Computed properties of Mo2S3Te (P2/m)

The starting structure is that of MoS2 (P6_3/mmc), with 1/4 of the S replaced by Te in one ordered arrangement.

The geometry is from HSE06+D3 (VASP, 450 eV cutoff) under symmetry constraints. Single-point runs followed with r2SCAN+D3(BJ)+SOC (our DFT code). Values from r2SCAN+D3(BJ) (our DFT code) follow a separate relaxation.

Computing times, on virtual CPUs of a shared AMD EPYC server
Method | k-points | One run
HSE06+D3 (VASP) | 3×5×2 | not given
r2SCAN+D3(BJ) (our DFT code) | 4×7×2 | 48 s on 1 CPU
SCAN+rVV10 (VASP) | 4×7×2 | not given
r2SCAN+D3(BJ)+SOC (our DFT code) | 4×7×2 | 93 s on 2 CPUs
N12-SX (VASP) | 2×4×1 | not given
One run is the wall time to compute the 12-atom cell from scratch, at fixed geometry with those k-points, plus any analysis of its bands, orbitals and charges, which differs between methods. Semilocal runs correct the energies, forces and stresses of HSE06+D3 (VASP) for a coarse k-mesh, and a single run's time leaves them out.

The formation energy's elemental references include the S8 molecule. HSE06+D3 (VASP): In tests on layered crystals, this functional mostly had a layer's own lattice within 1%, but put the layers 2 to 3% too far apart. The HSE06+D3 k-mesh is coarse, which can put its gap about 0.05 eV off.

Property | Method and value
Band gap (eV) | HSE06+D3 gives 1.09, r2SCAN+D3(BJ) gives 0.58, r2SCAN+D3(BJ)+SOC gives 0.68
Formation energy (eV/atom) | r2SCAN+D3(BJ) gives −0.851
Volume per atom (Å³) | HSE06+D3 gives 19.41, r2SCAN+D3(BJ) gives 19.71
Harmonic-mean electron mass (m_e) | r2SCAN+D3(BJ) gives 0.662, r2SCAN+D3(BJ)+SOC gives 0.635
Harmonic-mean hole mass (m_e) | r2SCAN+D3(BJ) gives 0.94, r2SCAN+D3(BJ)+SOC gives 1.03

In HSE06+D3 the gap is indirect; the valence edge is mainly Mo d and S p; the conduction edge is mainly Mo d.

At 0 K, rVV10 in our DFT code finds no imaginary vibration at the zone centre.

The crystal is monoclinic (P2/m). Its primitive cell in POSCAR format:
Mo2S3Te
1.0
-5.5406 0 -0.1067
0 -3.221 0
0.2552 0 13.0558
S Mo Te
6 4 2
Direct
0.1787 0.5 0.6219
0.8213 0.5 0.3781
0.6806 0 0.6174
0.3194 0 0.3826
0.7001 0 0.8517
0.2999 0 0.1483
0.1488 0.5 0.2644
0.8512 0.5 0.7356
0.6384 0 0.2647
0.3616 0 0.7353
0.2034 0.5 0.883
0.7966 0.5 0.117